Relaxed structures: TaWMo2

Biaxial strain was applied to TaWMo2 in the (001) plane. Positive strain is tensile. Indices refer to the conventional cell of the ordered crystal (P2/m). The atoms and the rest of the lattice relaxed, so that the only stress is the imposed one.

TaWMo2 (P2/m), -2% biaxial strain in the (001) plane, relaxed in PBE (VASP):
{"group": "P2/m", "cell": {"a": 2.731, "b": 4.415, "c": 5.41, "beta": 99.18}, "sites": [["Mo", "2m", 0.2459, 0, 0.2522], ["Ta", "1e", 0.5, 0.5, 0], ["W", "1f", 0, 0.5, 0.5]]}

TaWMo2 (P2/m), -1% biaxial strain in the (001) plane, relaxed in PBE (VASP):
{"group": "P2/m", "cell": {"a": 2.759, "b": 4.46, "c": 5.361, "beta": 99.59}, "sites": [["Mo", "2m", 0.2459, 0, 0.252], ["Ta", "1e", 0.5, 0.5, 0], ["W", "1f", 0, 0.5, 0.5]]}

TaWMo2 (P2/m), +1% biaxial strain in the (001) plane, relaxed in PBE (VASP):
{"group": "P2/m", "cell": {"a": 2.814, "b": 4.55, "c": 5.272, "beta": 100.29}, "sites": [["Mo", "2m", 0.2457, 0, 0.2516], ["Ta", "1e", 0.5, 0.5, 0], ["W", "1f", 0, 0.5, 0.5]]}

TaWMo2 (P2/m), +2% biaxial strain in the (001) plane, relaxed in PBE (VASP):
{"group": "P2/m", "cell": {"a": 2.842, "b": 4.595, "c": 5.232, "beta": 100.58}, "sites": [["Mo", "2m", 0.2457, 0, 0.2513], ["Ta", "1e", 0.5, 0.5, 0], ["W", "1f", 0, 0.5, 0.5]]}

TaWMo2 (P2/m), +2% biaxial strain in the (001) plane, other dimensions held, relaxed in PBE (VASP):
{"group": "P2/m", "cell": {"a": 2.842, "b": 4.595, "c": 5.318, "beta": 100.16}, "sites": [["Mo", "2m", 0.2453, 0, 0.2517], ["Ta", "1e", 0.5, 0.5, 0], ["W", "1f", 0, 0.5, 0.5]]}
